Relaxed structures: Al2GaB2P5

A uniaxial stress strained Al2GaB2P5 along [010]. Positive strain is tensile. Indices refer to the conventional cell of the ordered crystal (Cm). The atoms and the rest of the lattice relaxed, so that the only stress is the imposed one.

Al2GaB2P5 (Cm), relaxed in vdW-DF3-opt1 (Quantum ESPRESSO):
{"group": "Cm", "cell": {"a": 19.041, "b": 3.564, "c": 5.053, "beta": 105.29}, "sites": [["Al", "2a", 0, 0.5, 0.5032], ["Al", "2a", 0.1122, 0, 0.1099], ["B", "2a", 0.2093, 0.5, 0.6955], ["B", "2a", 0.2916, 0, 0.2775], ["Ga", "2a", 0.3866, 0.5, 0.8845], ["P", "2a", 0.1155, 0.5, 0.4036], ["P", "2a", 0.2135, 0, 0.9211], ["P", "2a", 0.287, 0.5, 0.4946], ["P", "2a", 0.385, 0, 0.1717], ["P", "2a", 0.4994, 0.5, 0.7883]]}

Al2GaB2P5 (Cm), +1.5% uniaxial strain along [010], relaxed in HSE06 (our DFT code):
{"group": "Cm", "cell": {"a": 19.015, "b": 3.614, "c": 5.036, "beta": 105.29}, "sites": [["Al", "2a", 0, 0.5, 0.5054], ["Al", "2a", 0.1121, 0, 0.1115], ["B", "2a", 0.209, 0.5, 0.6947], ["B", "2a", 0.2916, 0, 0.2772], ["Ga", "2a", 0.3869, 0.5, 0.8867], ["P", "2a", 0.1153, 0.5, 0.4016], ["P", "2a", 0.2133, 0, 0.9208], ["P", "2a", 0.2871, 0.5, 0.4949], ["P", "2a", 0.3851, 0, 0.1709], ["P", "2a", 0.4996, 0.5, 0.7862]]}

Al2GaB2P5 (Cm), +1.5% uniaxial strain along [010], relaxed in PBEsol (our DFT code):
{"group": "Cm", "cell": {"a": 19.003, "b": 3.602, "c": 5.016, "beta": 105.23}, "sites": [["Al", "2a", 0.3878, 0.5, 0.8893], ["Al", "2a", 0.5, 0, 0.4962], ["B", "2a", 0.2085, 0.5, 0.7223], ["B", "2a", 0.2905, 0, 0.3039], ["Ga", "2a", 0.1136, 0, 0.1145], ["P", "2a", 0.0009, 0, 0.2122], ["P", "2a", 0.1153, 0.5, 0.8294], ["P", "2a", 0.2131, 0, 0.5064], ["P", "2a", 0.2862, 0.5, 0.0797], ["P", "2a", 0.3842, 0, 0.5961]]}

Al2GaB2P5 (Cm), +1.5% uniaxial strain along [010], relaxed in r2SCAN (our DFT code):
{"group": "Cm", "cell": {"a": 19.028, "b": 3.627, "c": 5.041, "beta": 105.28}, "sites": [["Al", "2a", 0, 0.5, 0.494], ["Al", "2a", 0.3884, 0.5, 0.8883], ["B", "2a", 0.208, 0.5, 0.7231], ["B", "2a", 0.2912, 0, 0.3059], ["Ga", "2a", 0.1128, 0, 0.1125], ["P", "2a", 0.0006, 0, 0.2148], ["P", "2a", 0.1145, 0.5, 0.8305], ["P", "2a", 0.2124, 0, 0.5033], ["P", "2a", 0.287, 0.5, 0.078], ["P", "2a", 0.3851, 0, 0.5995]]}

Al2GaB2P5 (Cm), +1.5% uniaxial strain along [010], relaxed in vdW-DF3-opt1 (Quantum ESPRESSO):
{"group": "Cm", "cell": {"a": 19.025, "b": 3.617, "c": 5.03, "beta": 105.24}, "sites": [["Al", "2a", 0, 0.5, 0.505], ["Al", "2a", 0.1121, 0, 0.1113], ["B", "2a", 0.2091, 0.5, 0.6951], ["B", "2a", 0.2917, 0, 0.2774], ["Ga", "2a", 0.3867, 0.5, 0.8863], ["P", "2a", 0.1154, 0.5, 0.4021], ["P", "2a", 0.2134, 0, 0.9209], ["P", "2a", 0.2871, 0.5, 0.4945], ["P", "2a", 0.3851, 0, 0.1707], ["P", "2a", 0.4994, 0.5, 0.7867]]}

Al2GaB2P5 (Cm), +1.5% uniaxial strain along [010], relaxed in LDA (CP2K):
{"group": "Cm", "cell": {"a": 18.85, "b": 3.582, "c": 4.986, "beta": 105.25}, "sites": [["Al", "2a", 0, 0.5, 0.4953], ["Al", "2a", 0.3879, 0.5, 0.8888], ["B", "2a", 0.2084, 0.5, 0.7221], ["B", "2a", 0.2909, 0, 0.3043], ["Ga", "2a", 0.1133, 0, 0.1139], ["P", "2a", 0.0006, 0, 0.2137], ["P", "2a", 0.115, 0.5, 0.8294], ["P", "2a", 0.2129, 0, 0.5054], ["P", "2a", 0.2865, 0.5, 0.0791], ["P", "2a", 0.3845, 0, 0.5979]]}

Al2GaB2P5 (Cm), +3% uniaxial strain along [010], relaxed in HSE06 (our DFT code):
{"group": "Cm", "cell": {"a": 18.998, "b": 3.668, "c": 5.014, "beta": 105.24}, "sites": [["Al", "2a", 0, 0.5, 0.5072], ["Al", "2a", 0.112, 0, 0.1129], ["B", "2a", 0.2088, 0.5, 0.6942], ["B", "2a", 0.2917, 0, 0.277], ["Ga", "2a", 0.387, 0.5, 0.8885], ["P", "2a", 0.1152, 0.5, 0.4001], ["P", "2a", 0.2132, 0, 0.9206], ["P", "2a", 0.2872, 0.5, 0.4949], ["P", "2a", 0.3852, 0, 0.17], ["P", "2a", 0.4996, 0.5, 0.7846]]}

Al2GaB2P5 (Cm), +3% uniaxial strain along [010], relaxed in PBEsol (our DFT code):
{"group": "Cm", "cell": {"a": 18.986, "b": 3.655, "c": 4.992, "beta": 105.17}, "sites": [["Al", "2a", 0, 0.5, 0.5056], ["Al", "2a", 0.1122, 0, 0.1121], ["B", "2a", 0.2093, 0.5, 0.6956], ["B", "2a", 0.2916, 0, 0.2776], ["Ga", "2a", 0.3865, 0.5, 0.8873], ["P", "2a", 0.1157, 0.5, 0.4024], ["P", "2a", 0.2137, 0, 0.92], ["P", "2a", 0.2871, 0.5, 0.4936], ["P", "2a", 0.3848, 0, 0.1696], ["P", "2a", 0.4991, 0.5, 0.7862]]}

Al2GaB2P5 (Cm), +3% uniaxial strain along [010], relaxed in r2SCAN (our DFT code):
{"group": "Cm", "cell": {"a": 19.012, "b": 3.681, "c": 5.019, "beta": 105.22}, "sites": [["Al", "2a", 0.1115, 0, 0.113], ["Al", "2a", 0.5, 0, 0.5078], ["B", "2a", 0.2087, 0.5, 0.6934], ["B", "2a", 0.2921, 0, 0.2766], ["Ga", "2a", 0.3873, 0.5, 0.8892], ["P", "2a", 0.1148, 0.5, 0.3991], ["P", "2a", 0.2129, 0, 0.9219], ["P", "2a", 0.2877, 0.5, 0.4967], ["P", "2a", 0.3856, 0, 0.1686], ["P", "2a", 0.4994, 0.5, 0.7836]]}

Al2GaB2P5 (Cm), +3% uniaxial strain along [010], relaxed in vdW-DF3-opt1 (Quantum ESPRESSO):
{"group": "Cm", "cell": {"a": 19.009, "b": 3.67, "c": 5.007, "beta": 105.18}, "sites": [["Al", "2a", 0, 0.5, 0.5067], ["Al", "2a", 0.112, 0, 0.1127], ["B", "2a", 0.209, 0.5, 0.6947], ["B", "2a", 0.2918, 0, 0.2771], ["Ga", "2a", 0.3868, 0.5, 0.8881], ["P", "2a", 0.1153, 0.5, 0.4007], ["P", "2a", 0.2133, 0, 0.9207], ["P", "2a", 0.2872, 0.5, 0.4945], ["P", "2a", 0.3852, 0, 0.1698], ["P", "2a", 0.4994, 0.5, 0.7852]]}

Al2GaB2P5 (Cm), +3% uniaxial strain along [010], relaxed in LDA (CP2K):
{"group": "Cm", "cell": {"a": 18.835, "b": 3.635, "c": 4.963, "beta": 105.19}, "sites": [["Al", "2a", 0.112, 0, 0.1125], ["Al", "2a", 0.5, 0, 0.5063], ["B", "2a", 0.209, 0.5, 0.6953], ["B", "2a", 0.2917, 0, 0.2778], ["Ga", "2a", 0.3869, 0.5, 0.8879], ["P", "2a", 0.1154, 0.5, 0.4006], ["P", "2a", 0.2134, 0, 0.9206], ["P", "2a", 0.2872, 0.5, 0.4946], ["P", "2a", 0.3851, 0, 0.1697], ["P", "2a", 0.4994, 0.5, 0.7847]]}

Al2GaB2P5 (Cm), +4.5% uniaxial strain along [010], relaxed in HSE06 (our DFT code):
{"group": "Cm", "cell": {"a": 18.981, "b": 3.721, "c": 4.991, "beta": 105.18}, "sites": [["Al", "2a", 0.0001, 0.5, 0.509], ["Al", "2a", 0.1119, 0, 0.1143], ["B", "2a", 0.2087, 0.5, 0.6936], ["B", "2a", 0.2919, 0, 0.2767], ["Ga", "2a", 0.3871, 0.5, 0.8902], ["P", "2a", 0.115, 0.5, 0.3987], ["P", "2a", 0.213, 0, 0.9205], ["P", "2a", 0.2873, 0.5, 0.4949], ["P", "2a", 0.3854, 0, 0.1691], ["P", "2a", 0.4996, 0.5, 0.7831]]}

Al2GaB2P5 (Cm), +4.5% uniaxial strain along [010], relaxed in PBEsol (our DFT code):
{"group": "Cm", "cell": {"a": 18.97, "b": 3.709, "c": 4.968, "beta": 105.11}, "sites": [["Al", "2a", 0, 0.5, 0.5074], ["Al", "2a", 0.1121, 0, 0.1135], ["B", "2a", 0.2092, 0.5, 0.6951], ["B", "2a", 0.2917, 0, 0.2774], ["Ga", "2a", 0.3866, 0.5, 0.8891], ["P", "2a", 0.1156, 0.5, 0.401], ["P", "2a", 0.2135, 0, 0.9198], ["P", "2a", 0.2872, 0.5, 0.4935], ["P", "2a", 0.385, 0, 0.1687], ["P", "2a", 0.4992, 0.5, 0.7845]]}

Al2GaB2P5 (Cm), +4.5% uniaxial strain along [010], relaxed in r2SCAN (our DFT code):
{"group": "Cm", "cell": {"a": 18.996, "b": 3.735, "c": 4.997, "beta": 105.17}, "sites": [["Al", "2a", 0.1115, 0, 0.1144], ["Al", "2a", 0.5, 0, 0.5096], ["B", "2a", 0.2085, 0.5, 0.6927], ["B", "2a", 0.2923, 0, 0.2762], ["Ga", "2a", 0.3874, 0.5, 0.891], ["P", "2a", 0.1146, 0.5, 0.3976], ["P", "2a", 0.2128, 0, 0.9218], ["P", "2a", 0.2878, 0.5, 0.4968], ["P", "2a", 0.3858, 0, 0.1678], ["P", "2a", 0.4994, 0.5, 0.7821]]}

Al2GaB2P5 (Cm), +4.5% uniaxial strain along [010], relaxed in vdW-DF3-opt1 (Quantum ESPRESSO):
{"group": "Cm", "cell": {"a": 18.993, "b": 3.724, "c": 4.983, "beta": 105.12}, "sites": [["Al", "2a", 0, 0.5, 0.4915], ["Al", "2a", 0.3881, 0.5, 0.8859], ["B", "2a", 0.2081, 0.5, 0.7232], ["B", "2a", 0.2912, 0, 0.3059], ["Ga", "2a", 0.1131, 0, 0.1103], ["P", "2a", 0.0006, 0, 0.2164], ["P", "2a", 0.1146, 0.5, 0.8312], ["P", "2a", 0.2127, 0, 0.5056], ["P", "2a", 0.2868, 0.5, 0.0795], ["P", "2a", 0.3849, 0, 0.6007]]}

Al2GaB2P5 (Cm), +4.5% uniaxial strain along [010], relaxed in LDA (CP2K):
{"group": "Cm", "cell": {"a": 18.819, "b": 3.688, "c": 4.94, "beta": 105.13}, "sites": [["Al", "2a", 0.1119, 0, 0.1139], ["Al", "2a", 0.5, 0, 0.5081], ["B", "2a", 0.2088, 0.5, 0.6948], ["B", "2a", 0.2919, 0, 0.2776], ["Ga", "2a", 0.387, 0.5, 0.8896], ["P", "2a", 0.1152, 0.5, 0.3992], ["P", "2a", 0.2133, 0, 0.9205], ["P", "2a", 0.2873, 0.5, 0.4945], ["P", "2a", 0.3852, 0, 0.1687], ["P", "2a", 0.4994, 0.5, 0.7831]]}

Al2GaB2P5 (Cm), +4.5% uniaxial strain along [010], other dimensions held, relaxed in HSE06 (our DFT code):
{"group": "Cm", "cell": {"a": 19.031, "b": 3.721, "c": 5.057, "beta": 105.34}, "sites": [["Al", "2a", 0, 0.5, 0.5098], ["Al", "2a", 0.1119, 0, 0.1147], ["B", "2a", 0.2086, 0.5, 0.6927], ["B", "2a", 0.2919, 0, 0.2758], ["Ga", "2a", 0.3872, 0.5, 0.8904], ["P", "2a", 0.1149, 0.5, 0.3985], ["P", "2a", 0.2129, 0, 0.9207], ["P", "2a", 0.2874, 0.5, 0.4954], ["P", "2a", 0.3854, 0, 0.1689], ["P", "2a", 0.4997, 0.5, 0.783]]}

Al2GaB2P5 (Cm), +4.5% uniaxial strain along [010], other dimensions held, relaxed in PBEsol (our DFT code):
{"group": "Cm", "cell": {"a": 19.019, "b": 3.709, "c": 5.039, "beta": 105.28}, "sites": [["Al", "2a", 0.1121, 0, 0.114], ["Al", "2a", 0.5, 0, 0.5083], ["B", "2a", 0.2091, 0.5, 0.6941], ["B", "2a", 0.2917, 0, 0.2764], ["Ga", "2a", 0.3867, 0.5, 0.8893], ["P", "2a", 0.1154, 0.5, 0.4008], ["P", "2a", 0.2134, 0, 0.92], ["P", "2a", 0.2872, 0.5, 0.4941], ["P", "2a", 0.385, 0, 0.1685], ["P", "2a", 0.4993, 0.5, 0.7845]]}

Al2GaB2P5 (Cm), +4.5% uniaxial strain along [010], other dimensions held, relaxed in r2SCAN (our DFT code):
{"group": "Cm", "cell": {"a": 19.044, "b": 3.735, "c": 5.063, "beta": 105.33}, "sites": [["Al", "2a", 0.1115, 0, 0.1148], ["Al", "2a", 0.4999, 0, 0.5104], ["B", "2a", 0.2084, 0.5, 0.6918], ["B", "2a", 0.2923, 0, 0.2753], ["Ga", "2a", 0.3875, 0.5, 0.8911], ["P", "2a", 0.1145, 0.5, 0.3975], ["P", "2a", 0.2126, 0, 0.922], ["P", "2a", 0.2879, 0.5, 0.4973], ["P", "2a", 0.3858, 0, 0.1677], ["P", "2a", 0.4995, 0.5, 0.7821]]}

Al2GaB2P5 (Cm), +4.5% uniaxial strain along [010], other dimensions held, relaxed in vdW-DF3-opt1 (Quantum ESPRESSO):
{"group": "Cm", "cell": {"a": 19.041, "b": 3.724, "c": 5.053, "beta": 105.29}, "sites": [["Al", "2a", 0, 0.5, 0.4906], ["Al", "2a", 0.3881, 0.5, 0.8854], ["B", "2a", 0.208, 0.5, 0.7241], ["B", "2a", 0.2913, 0, 0.307], ["Ga", "2a", 0.113, 0, 0.11], ["P", "2a", 0.0005, 0, 0.2164], ["P", "2a", 0.1146, 0.5, 0.8313], ["P", "2a", 0.2126, 0, 0.505], ["P", "2a", 0.2869, 0.5, 0.0794], ["P", "2a", 0.385, 0, 0.6009]]}

Al2GaB2P5 (Cm), +4.5% uniaxial strain along [010], other dimensions held, relaxed in LDA (CP2K):
{"group": "Cm", "cell": {"a": 18.866, "b": 3.688, "c": 5.008, "beta": 105.3}, "sites": [["Al", "2a", 0.1119, 0, 0.1143], ["Al", "2a", 0.4999, 0, 0.509], ["B", "2a", 0.2088, 0.5, 0.6938], ["B", "2a", 0.2919, 0, 0.2767], ["Ga", "2a", 0.3871, 0.5, 0.89], ["P", "2a", 0.1151, 0.5, 0.399], ["P", "2a", 0.2131, 0, 0.9206], ["P", "2a", 0.2874, 0.5, 0.4951], ["P", "2a", 0.3853, 0, 0.1685], ["P", "2a", 0.4995, 0.5, 0.7831]]}
